Tetragonal Au2Cu2BiSb from first principles

This crystal was modelled from Au2Cu2SnSb (I4mm; itself made from CuAuSn by substitution) by replacing Sn by Bi.

The geometry is from PBEsol (VASP, 500 eV cutoff) under symmetry constraints. Values from the machine-learned potential PET-OMat-S follow a separate relaxation.

Computing times, on virtual CPUs of a shared server
Method | k-points | One run
PBEsol (VASP) | 9×9×9 | not given
r2SCAN (GPAW) | 9×9×9 | 10 min on 8 CPUs
PET-OMat-S | n/a | under 1 s on 1 CPU
One run is the wall time to compute the 6-atom cell from scratch, at fixed geometry with those k-points, plus any analysis of its bands, orbitals and charges, which differs between methods.

The plasma energy is the unscreened one, from the bands' slopes on the Fermi surface, which was sampled on a fine grid of its own, and not on the k-mesh. It is not the plasmon's energy, which is shifted by transitions between bands. Among metals that have been measured, Drude fits to optical data mostly come within 10% of such values for simple and noble metals. They are up to about 40% lower for transition metals and their compounds, and lower still for strongly correlated ones. The mean over directions is a root mean square. Spin-orbit coupling can matter with Au and Bi: in tests on metals with 5d elements, it lowered the plasma energy by 5% typically and 17% at most. The product ρλ of resistivity and mean free path follows from the Fermi surface alone, which was sampled on a fine grid of its own, and not on the k-mesh. It assumes one mean free path λ for all electrons, and gives neither ρ nor λ by itself. The smaller it is, the less resistivity a thin film's or wire's surfaces add. As a guide to real films it is rough: among metals that have been measured, fits to resistivity against thickness match it for some, and are larger for most, at times tenfold. The mean over directions is a harmonic one. Spin-orbit coupling can matter with Au and Bi: in tests on W and Pt, it raised ρλ by 10 to 25%.

{"space_group": "I4mm (No. 107)", "abc_angstrom": [4.176, 4.176, 12.991], "angles": [90, 90, 90], "sites": [["Cu", "4b", 0, 0.5, 0.0022], ["Bi", "2a", 0, 0, 0.343], ["Sb", "2a", 0, 0, 0.6537], ["Au", "2a", 0, 0, 0.8756], ["Au", "2a", 0, 0, 0.1233]]}

At 0 K, PET-OMat-S finds a vibration that is very soft or unstable.

Method | Formation energy (eV/atom) | Volume per atom (Å³) | Drude plasma energy (mean over directions), in eV | Resistivity times mean free path, ρλ (mean over directions), in 10⁻¹⁶ Ω m²
PBEsol | −0.011 | 18.88 | 6.92 | 9.9
PET-OMat-S | −0.007 | 19.82 | n/a | n/a

It has no band gap in PBEsol.